Monoclinic Y3Ga2Ge2 from first principles

The starting structure is a calculated one from the Alexandria database (agm005555049).

Method
r2SCAN: meta-GGA DFT, gave the structure
HSE06: hybrid DFT, relaxed for itself
PBEsol: plane-wave DFT, relaxed for itself

Computing times, on virtual CPUs of a shared AMD EPYC server
Method | k-points | One run
r2SCAN | 9×9×5 | 96 s on 1 CPU
PBEsol | 9×9×5 | 56 s on 1 CPU
r2SCAN+D3(BJ) | 9×9×5 | 60 s on 1 CPU
HSE06 | 7×7×4 | 82 s on 4 CPUs
HSEsol | 7×7×4 | 77 s on 4 CPUs
One run is the wall time to compute the 7-atom cell from scratch, at fixed geometry with those k-points, plus any analysis of its bands, orbitals and charges, which differs between methods.

HSE06 tends to make a metal's bands too wide and its moments too large, so a GGA is often nearer to measurement. The density of states is a broadened average over interpolated bands, and can be 20% or more from the value at the Fermi level itself.

Structure
The crystal is monoclinic (C2/m). Its primitive cell in fractional coordinates:
a, b, c = 5.759, 5.759, 7.466 Å; α, β, γ = 111.93°, 111.93°, 43.08°
Ga 0.3074 0.3074 0.0722
Ga 0.6926 0.6926 0.9278
Ge 0.4622 0.4622 0.6611
Ge 0.5378 0.5378 0.3389
Y 0 0 0
Y 0.1765 0.1765 0.6302
Y 0.8235 0.8235 0.3698

Properties
Property | Method and value
Formation energy (eV/atom) | r2SCAN gives −0.855, HSE06 gives −0.849, PBEsol gives −0.818
Volume per atom (Å³) | r2SCAN gives 22.13, HSE06 gives 22.15, PBEsol gives 21.44
Bulk modulus (GPa) | r2SCAN gives 80, HSE06 gives 79, PBEsol gives 81
Density of states within 0.4 eV of E_F (states/eV per atom) | r2SCAN gives 0.51, HSE06 gives 0.41, PBEsol gives 0.54
Shear modulus (GPa) | r2SCAN gives 50, HSE06 gives 53, PBEsol gives 50
Debye temperature from elasticity (K) | r2SCAN gives 342, HSE06 gives 353, PBEsol gives 340

It has no band gap in r2SCAN, and the states at the Fermi level are mainly Y d. It has none in HSE06 or HSEsol either.

Stability
At 0 K, PBEsol finds no imaginary vibration at the zone centre.